Crystal record: InScBiI (P-6m2)

InScBiI was derived from InGaAsI (P-6m2; itself made from GaSe by substitution) by replacing Ga by Sc, then replacing As by Bi.

How was it computed?
rev-vdW-DF2: plane-wave DFT (VASP), gave the structure

Computing times, on virtual CPUs of a shared server
Method | k-points | One run
rev-vdW-DF2 (VASP) | 11×11×2 | not given
r2SCAN (GPAW) | 11×11×2 | 2.4 min on 8 CPUs
One run is the wall time to compute the 8-atom cell from scratch, at fixed geometry with those k-points, plus any analysis of its bands, orbitals and charges, which differs between methods.

An atom moved by 1.2 Å as the cell relaxed, so its bonds may not be those that it was built with. The cell's proportions changed by 31% as it relaxed. A machine-learned potential finds that this structure, once disturbed, distorts and gains at least 55 meV per atom. The density of states is a broadened average over interpolated bands, and can be 20% or more from the value at the Fermi level itself. The formation energy's elemental references include the I2 molecule.

Where are the atoms?
{"space_group": "P-6m2 (No. 187)", "abc_angstrom": [3.664, 3.664, 22.388], "angles": [90, 90, 120], "sites": [["Sc", "2g", 0, 0, 0.1856], ["Bi", "2i", 0.6667, 0.3333, 0.0852], ["In", "2i", 0.6667, 0.3333, 0.433], ["I", "2h", 0.3333, 0.6667, 0.273]]}

What does the calculation predict?
Method | Formation energy (eV/atom) | Volume per atom (Å³) | Density of states at E_F (states/eV per atom)
rev-vdW-DF2 | −0.518 | 32.53 | 0.63

It has no band gap in rev-vdW-DF2.